Relaxed structures: Y2ScAlO6

Biaxial strain was applied to Y2ScAlO6 in the (0001) plane. Positive strain is tensile. The atoms and the rest of the lattice relaxed, so that the only stress is the imposed one.

Y2ScAlO6 (P-6m2), -0.5% biaxial strain in the (0001) plane, relaxed in PBEsol:
{"group": "P-6m2", "cell": {"a": 3.492, "c": 11.777}, "sites": [["Al", "1b", 0, 0, 0.5], ["O", "1c", "1/3", "2/3", 0], ["O", "1d", "1/3", "2/3", 0.5], ["O", "2g", 0, 0, 0.3477], ["O", "2i", "2/3", "1/3", 0.1749], ["Sc", "1e", "2/3", "1/3", 0], ["Y", "2h", "1/3", "2/3", 0.2628]]}

Y2ScAlO6 (P-6m2), +0.5% biaxial strain in the (0001) plane, relaxed in PBEsol:
{"group": "P-6m2", "cell": {"a": 3.527, "c": 11.659}, "sites": [["Al", "1b", 0, 0, 0.5], ["O", "1c", "1/3", "2/3", 0], ["O", "1d", "1/3", "2/3", 0.5], ["O", "2g", 0, 0, 0.3469], ["O", "2i", "2/3", "1/3", 0.176], ["Sc", "1e", "2/3", "1/3", 0], ["Y", "2h", "1/3", "2/3", 0.263]]}

Y2ScAlO6 (P-6m2), +1% biaxial strain in the (0001) plane, relaxed in PBEsol:
{"group": "P-6m2", "cell": {"a": 3.545, "c": 11.6}, "sites": [["Al", "1b", 0, 0, 0.5], ["O", "1c", "1/3", "2/3", 0], ["O", "1d", "1/3", "2/3", 0.5], ["O", "2g", 0, 0, 0.3465], ["O", "2i", "2/3", "1/3", 0.1765], ["Sc", "1e", "2/3", "1/3", 0], ["Y", "2h", "1/3", "2/3", 0.2631]]}

Y2ScAlO6 (P-6m2), +1% biaxial strain in the (0001) plane, other dimensions held, relaxed in PBEsol:
{"group": "P-6m2", "cell": {"a": 3.545, "c": 11.718}, "sites": [["Al", "1b", 0, 0, 0.5], ["O", "1c", "1/3", "2/3", 0], ["O", "1d", "1/3", "2/3", 0.5], ["O", "2g", 0, 0, 0.3471], ["O", "2i", "2/3", "1/3", 0.1761], ["Sc", "1e", "2/3", "1/3", 0], ["Y", "2h", "1/3", "2/3", 0.2633]]}
